Crystal record: PbGeP2 (I-42d)

PbGeP2 was derived from SnGeN2 (I-42d; itself made from MgSiN2 by substitution) by replacing N by P, then replacing Sn by Pb.

Method
Structure relaxed by PBEsol in the program GPAW. Relaxed separately: the machine-learned potential PET-OMAD-S.

Computing times, on virtual CPUs of a shared server
Method | k-points | One run
PBEsol (GPAW) | 8×8×8 | 3.7 min on 2 CPUs
PET-OMAD-S | n/a | under 1 s on 1 CPU
One run is the wall time to compute the 8-atom cell from scratch, at fixed geometry with those k-points, plus any analysis of its bands, orbitals and charges, which differs between methods.

A machine-learned potential finds that this structure, once disturbed, distorts and gains at least 34 meV per atom. The density of states is a broadened average over interpolated bands, and can be 20% or more from the value at the Fermi level itself. The orbitals' densities at the program's own Fermi level add up to more than the PBEsol density of states. Two such values in three are over 10% too low, and some by half. The formation energy's elemental references include orthorhombic P.

Structure
{"space_group": "I-42d (No. 122)", "abc_angstrom": [6.786, 6.786, 7.986], "angles": [90, 90, 90], "sites": [["P", "8d", 0.25, 0.3165, 0.375], ["Ge", "4a", 0, 0, 0], ["Pb", "4b", 0, 0, 0.5]]}

Stability
At 0 K, local-orbital PBE in the program CP2K finds it unstable against strain. In PBEsol it is unstable against its elements.

Properties
Property | Method and value
Formation energy (eV/atom) | PBEsol gives 0.110, PET-OMAD-S gives 0.124
Volume per atom (Å³) | PBEsol gives 22.98, PET-OMAD-S gives 23.49
Density of states at E_F (states/eV per atom) | PBEsol gives 0.04
Highest phonon at Γ (cm⁻¹) | PET-OMAD-S gives 368

It has no band gap in PBEsol, and the states at the Fermi level are mainly P p and Pb p.